Computed properties of Hf3Zr6Ti3Fe2Se4 (P31m)

Hf3Zr6Ti3Fe2Se4 was modelled from Hf6FeSe2 (P-62m) by making a 2 + 2 superlattice of Hf and Zr (0001) planes (on the ordered crystal's own axes), then replacing 50% of the Hf by Ti in an ordered pattern.

Method
r2SCAN: meta-GGA DFT (our DFT code), gave the structure
HSE06: hybrid DFT (our DFT code), at the r2SCAN geometry
PBEsol: plane-wave DFT (our DFT code), relaxed for itself
PET-OMat-S: machine-learned potential, relaxed for itself

Computing times, on virtual CPUs of a shared AMD EPYC server
Method | k-points | One run
r2SCAN (our DFT code) | 4×5×5 | 2.4 min on 1 CPU
r2SCAN (VASP) | 4×5×5 | not given
PBEsol (our DFT code) | 4×5×5 | 72 s on 1 CPU
mBEEF (VASP) | 4×5×5 | not given
r2SCAN+rVV10 (our DFT code) | 4×5×5 | 56 s on 2 CPUs
HSE06 (our DFT code) | 4×5×5 | 90 s on 12 CPUs
HSEsol (our DFT code) | 4×5×5 | 96 s on 12 CPUs
PET-OMat-S | n/a | under 1 s on 1 CPU
PBEsol+DMFT (w2dynamics) | 6×6×6 | not given
One run is the wall time to compute the 18-atom cell from scratch, at fixed geometry with those k-points, plus any analysis of its bands, orbitals and charges, which differs between methods. DMFT's k-points and times are for primitive cells, which can have fewer atoms, and one run covers its bands and all the iterations of its loop.

The properties listed below are for a state with no moment on Fe. HSE06 tends to make a metal's bands too wide and its moments too large, so a GGA is often nearer to measurement. The density of states is a broadened average over interpolated bands, and can be 20% or more from the value at the Fermi level itself.

Structure
Trigonal, P31m (No. 157), with a = 7.422 Å, c = 6.922 Å
Fe 1a (0, 0, 0.988), 1a (0, 0, 0.513)
Se 2b (1/3, 2/3, 0.744), 2b (1/3, 2/3, 0.257)
Zr 3c (0, 0.5864, 0.002), 3c (0, 0.2534, 0.742)
Ti 3c (0, 0.5894, 0.498)
Hf 3c (0, 0.2423, 0.258)

Stability
At 0 K, PET-OMat-S finds no imaginary vibration in a supercell of 36 atoms. Its r2SCAN energy of mixing from Hf3Zr3FeSe2 and Zr3Ti3FeSe2 in the P31m structure is +31 meV/atom.

Properties
Property | Method and value
Formation energy (eV/atom) | r2SCAN gives −0.610, PBEsol gives −0.677, PET-OMat-S gives −0.580
Volume per atom (Å³) | r2SCAN gives 18.35, PBEsol gives 17.80, PET-OMat-S gives 18.52
Bulk modulus (GPa) | PET-OMat-S gives 117
Density of states within 0.4 eV of E_F (states/eV per atom) | r2SCAN gives 0.72, HSE06 gives 0.50, PBEsol gives 0.80

It has no band gap in r2SCAN. It has none in HSE06 or HSEsol either. Dynamical mean-field theory (PBEsol+DMFT in w2dynamics; U = 6.6 eV and J = 0.82 eV on Fe d; U = 3.7 eV and J = 0.57 eV on Ti d; a static U of 3 eV on Se p) describes the paramagnet at 600 K. Such results depend on U and J, and some true Mott insulators stay metals. The paramagnet is a Fermi liquid. It has a mass enhancement of 1.2 and no large unscreened d moment.